Relaxed structures: LuVO4

In LuVO4, one V atom in 4 was replaced by Ag, Pb or Bi. All runs used one cell of 24 atoms, in which the atoms and the lattice relaxed.

LuVO4 (I41/a), relaxed in r2SCAN+rVV10:
{"group": "I4_1/a", "origin": 2, "cell": {"a": 4.956, "c": 10.942}, "sites": [["Lu", "4a", 0, 0.25, 0.125], ["O", "16f", 0.151, 0.4939, 0.2934], ["V", "4b", 0, 0.25, 0.625]]}

LuVO4 (started in I41/a), relaxed in r2SCAN50:
{"group": "C2/c", "cell": {"a": 6.965, "b": 10.94, "c": 4.925, "beta": 134.99}, "sites": [["Lu", "4e", 0, 0.375, 0.75], ["O", "8f", 0.1465, 0.2053, 0.1433], ["O", "8f", 0.2467, 0.4553, 0.3501], ["V", "4e", 0, 0.1249, 0.25]]}

Ag substituting for V in LuVO4 (I41/a), 1 in 4, relaxed in r2SCAN:
24
Lattice="2.532 2.6993 5.4077 2.532 2.6993 -5.4077 -4.6658 4.9859 0" pbc="T T T"
O 1.384 4.474 -4.626
O -0.996 5.919 -4.513
Lu -2.233 5.089 -2.701
V 0.299 7.788 -2.561
Ag 0.1 2.596 -2.234
O 0.996 4.303 -1.901
O -0.651 6.542 -1.727
O -1.305 3.691 -0.968
O -3.162 6.487 -0.968
O 3.401 4.041 -0.883
O 1.862 6.55 -0.883
V -2.067 7.713 -0.13
Lu 0.276 5.212 0.023
Lu 4.987 5.379 0.023
O 1.347 3.418 0.782
O -0.939 6.959 0.894
O -1.086 4.362 1.819
O 3.889 4.551 1.845
O -3.381 5.816 1.819
O 1.374 6.04 1.845
Lu 0.1 2.596 2.581
O 1.735 3.588 3.507
O -1.284 6.335 3.681
V 0.132 5.165 5.278

Ag substituting for V in LuVO4 (I41/a), 1 in 4, relaxed in PBEsol:
24
Lattice="2.5375 2.7093 5.3649 2.5375 2.7093 -5.3649 -4.616 4.9481 0" pbc="T T T"
O 1.394 4.48 -4.587
O -0.95 5.902 -4.473
V 0.344 7.775 -2.504
Ag 0.115 2.592 -2.214
O 1.051 4.275 -1.87
O -0.644 6.52 -1.698
O -1.254 3.682 -0.963
O -3.132 6.45 -0.963
O 3.454 4.058 -0.895
O 1.851 6.544 -0.895
V -1.998 7.686 -0.163
Lu 0.303 5.197 0.031
Lu 5.001 5.405 0.031
O 1.373 3.412 0.777
O -0.899 6.939 0.891
O -1.061 4.351 1.81
O 3.904 4.563 1.817
O -3.326 5.781 1.81
O 1.4 6.039 1.817
Lu 0.115 2.592 2.557
Lu 0.344 7.775 2.681
O 1.716 3.618 3.495
O -1.206 6.321 3.667
V 0.149 5.155 5.202

Ag substituting for V in LuVO4 (I41/a), 1 in 4, relaxed in r2SCAN+rVV10:
24
Lattice="2.5286 2.6991 5.3755 2.5286 2.6991 -5.3755 -4.637 4.9642 0" pbc="T T T"
O 1.386 4.468 -4.598
O -0.979 5.903 -4.478
Lu -2.213 5.073 -2.682
V 0.315 7.772 -2.533
Ag 0.105 2.591 -2.22
O 1.009 4.29 -1.888
O -0.65 6.526 -1.708
O -1.285 3.686 -0.959
O -3.142 6.459 -0.959
O 3.414 4.04 -0.89
O 1.853 6.539 -0.89
V -2.035 7.69 -0.14
Lu 0.282 5.198 0.025
Lu 4.986 5.381 0.025
O 1.353 3.412 0.778
O -0.919 6.941 0.897
O -1.075 4.35 1.805
O 3.884 4.551 1.827
O -3.352 5.796 1.805
O 1.384 6.028 1.827
Lu 0.105 2.591 2.563
O 1.73 3.591 3.487
O -1.248 6.319 3.667
V 0.137 5.155 5.236

Ag substituting for V in LuVO4 (I41/a), 1 in 4, relaxed in HSE06:
24
Lattice="2.5211 2.6924 5.4508 2.5211 2.6924 -5.4508 -4.6728 4.9985 0" pbc="T T T"
O 1.369 4.474 -4.665
O -1.012 5.912 -4.571
Lu -2.244 5.095 -2.721
V 0.277 7.788 -2.608
Ag 0.092 2.596 -2.242
O 0.953 4.304 -1.932
O -0.635 6.554 -1.761
O -1.321 3.666 -0.981
O -3.167 6.524 -0.981
O 3.348 4.029 -0.864
O 1.879 6.548 -0.864
V -2.097 7.722 -0.113
Lu 0.269 5.212 0.01
Lu 4.958 5.365 0.01
O 1.337 3.41 0.786
O -0.955 6.971 0.88
O -1.095 4.371 1.838
O -3.393 5.819 1.838
O 3.852 4.558 1.893
O 1.375 6.018 1.893
Lu 0.092 2.596 2.607
O 1.753 3.58 3.519
O -1.332 6.329 3.69
V 0.13 5.161 5.338

Ag substituting for V in LuVO4 (I41/a), 1 in 4, relaxed in r2SCAN50:
24
Lattice="2.4902 2.6685 5.3954 2.4902 2.6685 -5.3954 -4.6178 4.9562 0" pbc="T T T"
O 1.348 4.442 -4.627
O -1.01 5.852 -4.515
Lu -2.218 5.051 -2.68
V 0.272 7.72 -2.582
Ag 0.091 2.573 -2.217
O 0.915 4.259 -1.937
O -0.63 6.508 -1.739
O -1.318 3.635 -0.962
O -3.118 6.468 -0.962
O 3.299 3.982 -0.862
O 1.863 6.502 -0.862
V -2.07 7.646 -0.109
Lu 0.257 5.162 0.001
Lu 4.905 5.321 0.001
O 1.324 3.373 0.769
O -0.936 6.919 0.88
O -1.089 4.338 1.818
O -3.348 5.764 1.818
O 3.783 4.545 1.891
O 1.379 5.939 1.891
Lu 0.091 2.573 2.582
O 1.756 3.556 3.458
O -1.316 6.264 3.656
V 0.123 5.126 5.287

Pb substituting for V in LuVO4 (I41/a), 1 in 4, spin-polarized, relaxed in r2SCAN:
24
Lattice="2.5458 2.553 5.4916 2.5458 2.553 -5.4916 -5.0603 5.0747 0" pbc="T T T"
O -1.178 5.882 -4.626
O 1.271 4.266 -4.545
Pb 0.008 2.545 -2.744
Lu 2.554 5.098 -2.741
V 0.023 7.636 -2.742
O -0.758 6.35 -1.862
O 0.91 4.085 -1.725
O -1.687 3.766 -0.923
O 3.332 3.776 -0.906
O -3.358 6.399 -0.923
O 1.776 6.42 -0.906
V -2.496 2.522 -0.004
V 2.511 2.568 -0.004
Lu -0.014 5.141 0.008
Lu 0.061 10.13 0.008
O 1.29 3.378 0.947
O -1.321 6.836 0.866
O 4.088 4.205 1.749
O 1.019 5.992 1.749
O -1.267 4.312 1.848
O -3.777 5.853 1.848
Lu 0.023 7.636 2.737
O -1.741 6.369 3.63
O 1.651 3.559 3.767

Pb substituting for V in LuVO4 (I41/a), 1 in 4, spin-polarized, relaxed in PBEsol:
24
Lattice="2.5364 2.5405 5.4682 2.5364 2.5405 -5.4682 -5.0492 5.0572 0" pbc="T T T"
O -1.174 5.857 -4.595
O 1.265 4.24 -4.519
Pb 0.006 2.535 -2.726
Lu 2.542 5.075 -2.723
V 0.018 7.604 -2.732
O -0.767 6.323 -1.851
O 0.916 4.061 -1.703
O -1.686 3.755 -0.925
O 3.34 3.766 -0.905
O -3.352 6.371 -0.925
O 1.745 6.384 -0.905
V -2.49 2.504 -0.007
V 2.501 2.565 -0.007
Lu -0.022 5.115 -0.002
Lu 0.057 10.092 -0.002
O 1.284 3.369 0.949
O -1.327 6.81 0.873
O 4.078 4.177 1.728
O 1.007 5.973 1.728
O -1.259 4.292 1.836
O -3.778 5.834 1.836
Lu 0.018 7.604 2.729
O -1.734 6.344 3.617
O 1.632 3.549 3.765

Pb substituting for V in LuVO4 (I41/a), 1 in 4, spin-polarized, relaxed in r2SCAN+rVV10:
24
Lattice="2.5377 2.5458 5.4646 2.5377 2.5458 -5.4646 -5.0421 5.0583 0" pbc="T T T"
O -1.171 5.868 -4.598
O 1.268 4.247 -4.517
Pb 0.008 2.537 -2.732
Lu 2.546 5.083 -2.728
V 0.025 7.612 -2.727
O -0.759 6.327 -1.849
O 0.917 4.064 -1.707
O -1.677 3.754 -0.923
O 3.332 3.766 -0.908
O -3.349 6.379 -0.923
O 1.76 6.4 -0.908
V -2.488 2.511 -0.005
V 2.504 2.564 -0.005
Lu -0.016 5.124 0.008
Lu 0.066 10.101 0.008
O 1.287 3.374 0.948
O -1.317 6.811 0.867
O 4.071 4.186 1.733
O 1.021 5.98 1.733
O -1.261 4.294 1.835
O -3.765 5.839 1.835
Lu 0.025 7.612 2.726
O -1.728 6.352 3.615
O 1.638 3.556 3.757

Pb substituting for V in LuVO4 (I41/a), 1 in 4, spin-polarized, relaxed in r2SCAN50:
24
Lattice="2.5294 2.5148 5.4429 2.5294 2.5148 -5.4429 -5.0707 5.0416 0" pbc="T T T"
O -1.2 5.799 -4.597
O 1.221 4.203 -4.499
Lu -2.538 5.039 -2.706
O -0.756 6.302 -1.852
O 0.849 4.008 -1.738
O -1.712 3.716 -0.892
O 3.248 3.723 -0.881
O 1.805 6.342 -0.881
O -3.365 6.361 -0.892
V -2.508 2.514 0.009
V 2.502 2.521 0.009
Lu -0.06 5.11 0.019
Lu 0.043 9.997 0.019
O -1.347 6.793 0.846
O 1.303 3.348 0.944
O 4.081 4.164 1.775
O -1.311 4.274 1.834
O -3.766 5.803 1.834
O 0.972 5.901 1.775
Pb 2.526 5.033 2.593
Lu -0.003 2.518 2.714
V -2.538 5.039 2.712
O -1.791 6.29 3.591
O 1.675 3.542 3.705

Bi substituting for V in LuVO4 (I41/a), 1 in 4, relaxed in r2SCAN:
24
Lattice="2.5306 2.5289 5.4952 2.5306 2.5289 -5.4952 -5.067 5.0635 0" pbc="T T T"
O -1.228 5.839 -4.636
O 1.222 4.205 -4.541
Lu -2.535 5.062 -2.727
O -0.799 6.327 -1.867
O 0.866 4.016 -1.757
O -1.693 3.735 -0.923
O 3.324 3.789 -0.886
O 1.734 6.329 -0.886
O -3.377 6.389 -0.923
V 2.522 2.563 -0.002
Lu -0.046 5.105 -0.005
V 2.536 7.555 -0.002
O -1.311 6.814 0.859
O 1.306 3.384 0.955
O 4.038 4.185 1.784
O -1.28 4.277 1.844
O -3.79 5.847 1.844
O 1.02 5.934 1.784
Lu -0.001 2.53 2.741
V -2.535 5.062 2.739
Bi 2.529 5.059 2.74
O -1.741 6.326 3.629
O 1.662 3.574 3.738
Lu -2.493 7.548 5.49

Bi substituting for V in LuVO4 (I41/a), 1 in 4, relaxed in PBEsol:
24
Lattice="2.5233 2.5204 5.468 2.5233 2.5204 -5.468 -5.0553 5.0495 0" pbc="T T T"
O -1.226 5.825 -4.611
O 1.214 4.181 -4.505
Lu -2.53 5.047 -2.71
O -0.803 6.303 -1.855
O 0.875 4 -1.731
O -1.686 3.723 -0.924
O 3.324 3.782 -0.89
O 1.718 6.304 -0.89
O -3.374 6.372 -0.924
V 2.515 2.56 -0.004
Lu -5.006 5.007 -0.006
Lu -0.053 5.088 -0.006
V 2.528 7.526 -0.004
O -1.31 6.79 0.857
O 1.305 3.384 0.963
O 4.035 4.159 1.763
O -1.275 4.26 1.829
O -3.785 5.834 1.829
O 1.007 5.927 1.763
Lu -0.002 2.523 2.729
V -2.53 5.047 2.725
Bi 2.521 5.043 2.719
O -1.734 6.312 3.613
O 1.644 3.566 3.737

Bi substituting for V in LuVO4 (I41/a), 1 in 4, relaxed in r2SCAN+rVV10:
24
Lattice="2.5232 2.5212 5.4697 2.5232 2.5212 -5.4697 -5.0527 5.0488 0" pbc="T T T"
O -1.224 5.826 -4.609
O 1.217 4.186 -4.514
Lu -2.528 5.047 -2.714
O -0.801 6.308 -1.854
O 0.868 3.998 -1.742
O -1.686 3.725 -0.923
O 3.321 3.778 -0.888
O 1.722 6.31 -0.888
O -3.37 6.37 -0.923
V 2.515 2.557 -0.003
Lu -0.049 5.088 -0.005
V 2.528 7.531 -0.003
O -1.308 6.79 0.861
O 1.303 3.38 0.955
O 4.025 4.167 1.77
O -1.275 4.259 1.831
O -3.781 5.835 1.831
O 1.018 5.921 1.77
Lu -0.002 2.523 2.729
V -2.528 5.047 2.725
Bi 2.522 5.044 2.724
O -1.732 6.308 3.615
O 1.652 3.568 3.728
Lu -2.484 7.527 5.464

Bi substituting for V in LuVO4 (I41/a), 1 in 4, relaxed in HSE06:
24
Lattice="2.5299 2.527 5.5228 2.5299 2.527 -5.5228 -5.0699 5.0642 0" pbc="T T T"
O -1.228 5.823 -4.672
O 1.214 4.219 -4.573
Lu -2.538 5.062 -2.741
O -0.785 6.334 -1.886
O 0.844 4.012 -1.783
O -1.707 3.729 -0.92
O 3.301 3.782 -0.876
O 1.754 6.331 -0.876
O -3.368 6.395 -0.92
V 2.52 2.558 0
Lu -0.043 5.105 -0.006
V 2.535 7.555 0
Lu 0.028 10.072 -0.006
O -1.317 6.828 0.851
O 1.311 3.367 0.95
O 4.031 4.2 1.809
O 1.024 5.913 1.809
O -1.289 4.291 1.862
O -3.786 5.832 1.862
V -2.538 5.062 2.749
Lu -0.003 2.53 2.756
Bi 2.527 5.057 2.754
O -1.76 6.316 3.637
O 1.681 3.575 3.74

Bi substituting for V in LuVO4 (I41/a), 1 in 4, relaxed in r2SCAN50:
24
Lattice="2.5056 2.5062 5.4623 2.5056 2.5062 -5.4623 -5.0159 5.017 0" pbc="T T T"
O -1.208 5.765 -4.615
O 1.2 4.19 -4.525
Bi -0.001 2.507 -2.726
Lu -2.509 5.016 -2.722
O -0.77 6.285 -1.864
O 0.829 3.968 -1.766
O -1.692 3.685 -0.913
O 3.266 3.741 -0.869
O -3.326 6.347 -0.913
O 1.743 6.286 -0.869
V 2.497 2.537 0.001
Lu -0.04 5.06 -0.003
V 2.512 7.49 0.001
Lu 0.033 9.984 -0.003
O -1.305 6.773 0.847
O 1.303 3.331 0.938
O 3.971 4.175 1.79
O -1.28 4.257 1.839
O -3.738 5.774 1.839
O 1.038 5.852 1.79
Lu -0.001 2.507 2.728
V -2.509 5.016 2.721
O -1.743 6.253 3.598
O 1.674 3.553 3.696
